Relaxed structures: Ba3MgY3Se8

One point defect at a time was put into Ba3MgY3Se8: Ba vacancy; Se interstitial. The perfect cell has 30 atoms. Its lattice was held, and the atoms relaxed.

Ba3MgY3Se8 (R-3m), relaxed in r2SCAN:
{"group": "R-3m", "cell": {"a": 8.384, "c": 22.394}, "sites": [["Ba", "9d", 0, 0.5, 0.5], ["Mg", "3a", 0, 0, 0], ["Se", "6c", 0, 0, 0.2619], ["Se", "18h", 0.0043, 0.5022, 0.7356], ["Y", "9e", 0, 0.5, 0]]}

Ba3MgY3Se8 (R-3m), relaxed in PBEsol:
{"group": "R-3m", "cell": {"a": 8.276, "c": 22.117}, "sites": [["Ba", "9d", 0, 0.5, 0.5], ["Mg", "3a", 0, 0, 0], ["Se", "6c", 0, 0, 0.2615], ["Se", "18h", 0.0032, 0.5016, 0.7363], ["Y", "9e", 0, 0.5, 0]]}

A neutral Ba vacancy in Ba3MgY3Se8 (R-3m), 30-atom cell, relaxed in r2SCAN:
{"group": "C2/m", "cell": {"a": 14.521, "b": 8.384, "c": 15.694, "beta": 107.96}, "sites": [["Ba", "2d", 0, 0.5, 0.5], ["Ba", "4e", 0.25, 0.25, 0], ["Ba", "4f", 0.25, 0.25, 0.5], ["Mg", "4i", 0.2496, 0.5, 0.751], ["Se", "4i", 0.1164, 0, 0.8563], ["Se", "4i", 0.1173, 0.5, 0.8526], ["Se", "4i", 0.1202, 0.5, 0.3581], ["Se", "4i", 0.1207, 0, 0.3554], ["Se", "8j", 0.1288, 0.2535, 0.6442], ["Se", "8j", 0.1397, 0.2476, 0.1519], ["Y", "4i", 0.2463, 0, 0.7502], ["Y", "8j", 0.0032, 0.2472, 0.2456]]}

A neutral Ba vacancy in Ba3MgY3Se8 (R-3m), 30-atom cell, relaxed in PBEsol:
{"group": "C2/m", "cell": {"a": 14.334, "b": 8.276, "c": 15.499, "beta": 107.95}, "sites": [["Ba", "2d", 0, 0.5, 0.5], ["Ba", "4e", 0.25, 0.25, 0], ["Ba", "4f", 0.25, 0.25, 0.5], ["Mg", "4i", 0.2492, 0.5, 0.7502], ["Se", "4i", 0.1165, 0, 0.8572], ["Se", "4i", 0.1174, 0.5, 0.8535], ["Se", "4i", 0.12, 0, 0.3564], ["Se", "4i", 0.1201, 0.5, 0.3583], ["Se", "8j", 0.1285, 0.2527, 0.6435], ["Se", "8j", 0.1386, 0.2477, 0.1506], ["Y", "4i", 0.2468, 0, 0.7507], ["Y", "8j", 0.003, 0.2474, 0.2459]]}

A neutral Se interstitial in Ba3MgY3Se8 (R-3m), 30-atom cell, relaxed in r2SCAN:
31
Lattice="-4.192 7.2607 0 -4.192 -7.2607 0 4.192 -2.4202 14.9294" pbc="T T T"
Se -4.212 -4.879 1.296
Se -6.404 -1.302 1.395
Se -2.042 -1.11 1.374
Se -4.203 2.369 1.506
Se -3.43 -3.821 3.661
Ba -0.314 -2.527 3.661
Ba -6.108 0.82 3.662
Ba -1.915 1.389 3.664
Se -0.018 -0.055 5.819
Se -4.123 0.015 5.93
Se -2.121 -3.671 6.029
Se -2.278 3.594 5.951
Y 2.071 -1.228 7.437
Y -0.079 2.392 7.424
Y -2.103 -1.197 7.489
Mg -4.139 2.325 7.507
Se -2.095 -6.048 8.947
Se -0.026 -2.465 8.975
Se -4.233 -2.437 9.02
Se -2.109 1.191 9.039
Ba -0.049 -7.279 11.144
Ba -2.123 -3.637 11.109
Ba 2.046 -3.623 11.127
Se -0.033 -4.853 13.234
Se -0.045 2.382 13.214
Se -2.167 -1.249 13.308
Se 2.08 -1.25 13.279
Mg -0.012 4.706 14.747
Y -0.04 -2.447 14.817
Y -2.1 1.225 14.83
Y 2.02 1.183 14.766

A neutral Se interstitial in Ba3MgY3Se8 (R-3m), 30-atom cell, relaxed in PBEsol:
31
Lattice="-4.1378 7.1668 0 -4.1378 -7.1668 0 4.1378 -2.3889 14.7446" pbc="T T T"
Se -4.162 -4.819 1.305
Se -6.317 -1.29 1.397
Se -2.027 -1.103 1.381
Se -4.152 2.339 1.499
Se -3.396 -3.747 3.62
Ba -0.287 -2.491 3.615
Ba -6.042 0.831 3.616
Ba -1.903 1.354 3.619
Se -0.017 -0.052 5.734
Se -4.067 0.008 5.836
Se -2.088 -3.622 5.93
Se -2.237 3.554 5.853
Y 2.049 -1.208 7.338
Y -0.081 2.363 7.323
Y -2.075 -1.176 7.394
Mg -4.075 2.286 7.422
Se -2.078 -5.968 8.845
Se -4.177 -2.405 8.912
Se -0.025 -2.438 8.863
Se -2.061 1.167 8.951
Ba -0.052 -7.183 11.005
Ba -2.097 -3.586 10.973
Ba 2.018 -3.574 10.989
Se -0.048 2.33 13.028
Se -0.034 -4.791 13.067
Se -2.136 -1.223 13.133
Se 2.054 -1.235 13.114
Y -0.047 -2.418 14.64
Y 1.989 1.169 14.585
Mg -0.011 4.636 14.556
Y -2.074 1.213 14.655
